Relaxed structures: InAlSb2

The amount of Cd in strained InAlSb2 was varied, by putting it in place of one In atom in cells of 32 and 16 atoms. In each cell the atoms and the lattice normal to the strained plane relaxed.

InAlSb2 (P-4m2), under -2.25% of biaxial strain in the (001) plane, relaxed in PBEsol (VASP):
{"group": "P-4m2", "cell": {"a": 4.372, "c": 6.494}, "sites": [["Al", "1a", 0, 0, 0], ["In", "1c", 0.5, 0.5, 0.5], ["Sb", "2g", 0, 0.5, 0.2343]]}

Cd substituting for In in InAlSb2 (P-4m2), under -2.25% of biaxial strain in the (001) plane, 12.5% Cd, relaxed in PBEsol (VASP):
{"group": "I-42m", "cell": {"a": 12.366, "c": 13.029}, "sites": [["Al", "16j", 0.002, 0.2499, 0.2493], ["Cd", "2b", 0, 0, 0.5], ["In", "2a", 0, 0, 0], ["In", "4c", 0, 0.5, 0], ["In", "8i", 0.2475, 0.2475, 0.4989], ["Sb", "8i", 0.1222, 0.1222, 0.3664], ["Sb", "8i", 0.1257, 0.1257, 0.8672], ["Sb", "16j", 0.124, 0.3737, 0.6323]]}

Cd substituting for In in InAlSb2 (P-4m2), under -2.25% of biaxial strain in the (001) plane, 25% Cd, relaxed in PBEsol (VASP):
{"group": "I-4m2", "cell": {"a": 8.744, "c": 13.022}, "sites": [["Al", "8g", 0.2484, 0.2484, 0.5], ["Cd", "2c", 0, 0.5, 0.25], ["In", "2d", 0, 0.5, 0.75], ["In", "4e", 0, 0, 0.2531], ["Sb", "8i", 0, 0.2484, 0.8824], ["Sb", "8i", 0, 0.2551, 0.3827]]}
